Relaxed structures: MoPd12Au3

In MoPd12Au3, one Au atom in 6 (site 2 of 2) was replaced by Li, Ni or Pt. All runs used one cell of 32 atoms, in which the atoms and the lattice relaxed.

MoPd12Au3 (P4/mmm), relaxed in PBEsol:
{"group": "P4/mmm", "cell": {"a": 3.908, "c": 15.702}, "sites": [["Au", "1b", 0, 0, 0.5], ["Au", "2g", 0, 0, 0.2482], ["Mo", "1a", 0, 0, 0], ["Pd", "1c", 0.5, 0.5, 0], ["Pd", "1d", 0.5, 0.5, 0.5], ["Pd", "2h", 0.5, 0.5, 0.2468], ["Pd", "4i", 0, 0.5, 0.1182], ["Pd", "4i", 0, 0.5, 0.3741]]}

Li substituting for Au (site 2 of 2) in MoPd12Au3 (P4/mmm), 1 in 6, relaxed in PBEsol:
{"group": "I4mm", "cell": {"a": 5.512, "c": 31.312}, "sites": [["Au", "2a", 0, 0, 0.1241], ["Au", "2a", 0, 0, 0.2507], ["Au", "2a", 0, 0, 0.3756], ["Au", "2a", 0, 0, 0.6242], ["Au", "2a", 0, 0, 0.751], ["Li", "2a", 0, 0, 0.8749], ["Mo", "2a", 0, 0, 0.5003], ["Mo", "2a", 0, 0, 0.9983], ["Pd", "4b", 0, 0.5, 0.1234], ["Pd", "4b", 0, 0.5, 0.2511], ["Pd", "4b", 0, 0.5, 0.3765], ["Pd", "4b", 0, 0.5, 0.4992], ["Pd", "8c", 0.2478, 0.2478, 0.8143], ["Pd", "8c", 0.2491, 0.2491, 0.9397], ["Pd", "8c", 0.2498, 0.2498, 0.6875], ["Pd", "8c", 0.25, 0.25, 0.0587]]}

Ni substituting for Au (site 2 of 2) in MoPd12Au3 (P4/mmm), 1 in 6, spin-polarized, relaxed in PBEsol:
{"group": "I4mm", "cell": {"a": 5.509, "c": 31.231}, "sites": [["Au", "2a", 0, 0, 0.1239], ["Au", "2a", 0, 0, 0.2518], ["Au", "2a", 0, 0, 0.3759], ["Au", "2a", 0, 0, 0.6242], ["Au", "2a", 0, 0, 0.7508], ["Mo", "2a", 0, 0, 0.499], ["Mo", "2a", 0, 0, 0.999], ["Ni", "2a", 0, 0, 0.8749], ["Pd", "4b", 0, 0.5, 0.1234], ["Pd", "4b", 0, 0.5, 0.2514], ["Pd", "4b", 0, 0.5, 0.3766], ["Pd", "4b", 0, 0.5, 0.4986], ["Pd", "8c", 0.246, 0.246, 0.815], ["Pd", "8c", 0.2468, 0.2468, 0.939], ["Pd", "8c", 0.2495, 0.2495, 0.1877], ["Pd", "8c", 0.2498, 0.2498, 0.5584]]}

Pt substituting for Au (site 2 of 2) in MoPd12Au3 (P4/mmm), 1 in 6, relaxed in PBEsol:
{"group": "I4mm", "cell": {"a": 5.515, "c": 31.406}, "sites": [["Au", "2a", 0, 0, 0.1239], ["Au", "2a", 0, 0, 0.2508], ["Au", "2a", 0, 0, 0.3761], ["Au", "2a", 0, 0, 0.6241], ["Au", "2a", 0, 0, 0.75], ["Mo", "2a", 0, 0, 0.0003], ["Mo", "2a", 0, 0, 0.4993], ["Pd", "4b", 0, 0.5, 0.1233], ["Pd", "4b", 0, 0.5, 0.2504], ["Pd", "4b", 0, 0.5, 0.3767], ["Pd", "4b", 0, 0.5, 0.4994], ["Pd", "8c", 0.2483, 0.2483, 0.9404], ["Pd", "8c", 0.2486, 0.2486, 0.8136], ["Pd", "8c", 0.2495, 0.2495, 0.1872], ["Pd", "8c", 0.2499, 0.2499, 0.5588], ["Pt", "2a", 0, 0, 0.8757]]}
